Computed properties of Sn3C6Si5 (R3m)

This crystal was built from Sn3Ge6Si5 (R3m; itself made from Ge by substitution) by replacing Ge by C.

The geometry is from r2SCAN (VASP, 520 eV cutoff) under symmetry constraints. Values from PBEsol (VASP) and the machine-learned potential PET-MAD-S 1.6 follow a separate relaxation.

Computing times, on virtual CPUs of a shared Intel Xeon server
Method | k-points | One run
r2SCAN (VASP) | 11×11×11 | 3.2 min on 16 CPUs
PBEsol (VASP) | 11×11×11 | 3 min on 8 CPUs
OFR2 (VASP) | 11×11×11 | 4 min on 8 CPUs
PET-MAD-S 1.6 | n/a | under 1 s on 1 CPU
One run is the wall time to compute the 14-atom cell from scratch, at fixed geometry with those k-points, plus any analysis of its bands, orbitals and charges, which differs between methods.

An atom moved by 1.4 Å as the cell relaxed, so its bonds may not be those that it was built with. A machine-learned potential finds that this structure, once disturbed, distorts and gains at least 188 meV per atom. The formation energy's elemental references include diamond-cubic C. The density of states is a broadened average over interpolated bands, and can be 20% or more from the value at the Fermi level itself.

Formation energy (eV/atom): r2SCAN gives 0.770, PBEsol gives 0.752, PET-MAD-S 1.6 gives 0.776
Volume per atom (Å³): r2SCAN gives 14.86, PBEsol gives 14.50, PET-MAD-S 1.6 gives 14.72
Density of states within 0.4 eV of E_F (states/eV per atom): r2SCAN gives 0.15, PBEsol gives 0.20

It has no band gap in r2SCAN.

At 0 K, PET-MAD-S 1.6 finds it unstable against strain. In r2SCAN it is unstable against its elements.

data_Sn3C6Si5
_symmetry_space_group_name_H-M 'R3m'
_symmetry_Int_Tables_number 160
_cell_length_a 3.262
_cell_length_b 3.262
_cell_length_c 67.722
_cell_angle_alpha 90
_cell_angle_beta 90
_cell_angle_gamma 120
loop_
_atom_site_label
_atom_site_fract_x
_atom_site_fract_y
_atom_site_fract_z
Si1 0 0 0.6546
Si2 0 0 0.6899
Si3 0 0 0.1543
Si4 0 0 0.8389
Si5 0 0 0.2535
C1 0 0 0.9782
C2 0 0 0.4359
C3 0 0 0.8659
C4 0 0 0.5782
C5 0 0 0.2809
C6 0 0 0.9559
Sn1 0 0 0.4027
Sn2 0 0 0.115
Sn3 0 0 0.546